Crystal record: YGdTe3 (P3m1)

YGdTe3 was built from LaGdS3 (P3m1; itself made from La2O3 by substitution) by replacing S by Te, then replacing La by Y.

Structure relaxed by PBEsol in our DFT code. Also run on that structure: the hybrid HSE06 (our DFT code) and PBE+U (VASP; U = 6 eV on Nd f, U = 6 eV on Gd f).

Computing times, on virtual CPUs of a shared Intel Xeon (Granite Rapids) server
Method | k-points | One run
PBEsol (our DFT code) | 8×8×5 | 2.7 min on 2 CPUs
PBE+U (VASP) | 8×8×5 | not given
r2SCAN (our DFT code) | 8×8×5 | 2.1 min on 2 CPUs
HSE06 (our DFT code) | 5×5×3 | 1.8 min on 4 CPUs
One run is the wall time to compute the 5-atom cell from scratch, at fixed geometry with those k-points, plus any analysis of its bands, orbitals and charges, which differs between methods.

The cell's proportions changed by 55% as it relaxed. Spin-orbit coupling is left out of the properties listed below, though the crystal holds Te. PBEsol: Without U the 4f levels lie too near the Fermi level. HSE06: An open 4f shell can settle in one of several states, which need not be the lowest. PBE+U: An open 4f shell can settle in one of several states. Bulk YGdTe3 was computed with parallel spins. At its relaxed geometry under PBEsol, the lower of two antiparallel starts ends within 15 meV per magnetic atom, so the true order is left open.

Property | Method and value
Band gap (eV) | PBEsol gives 0.63, HSE06 gives 1.29, PBE+U gives 0.67
Formation energy (eV/atom) | PBEsol gives −1.351
Spin moment per atom (μB) | PBEsol gives 1.40, HSE06 gives 1.40, PBE+U gives 1.40
Volume per atom (Å³) | PBEsol gives 34.37
Harmonic-mean electron mass (m_e) | PBE+U gives 0.397

In PBEsol the valence edge is mainly Te p; the conduction edge is mainly Gd f, Y d and Gd d. The machine-learned potential MACE-MPA-0 has no result, as it relaxes the crystal to another structure.

The crystal is trigonal (P3m1). Its primitive cell in fractional coordinates:
a, b, c = 4.339, 4.339, 10.541 Å; α, β, γ = 90°, 90°, 120°
Te 0 0 0.336
Te 0.6667 0.3333 0.6618
Te 0.3333 0.6667 0.0016
Y 0.6667 0.3333 0.187
Gd 0 0 0.8136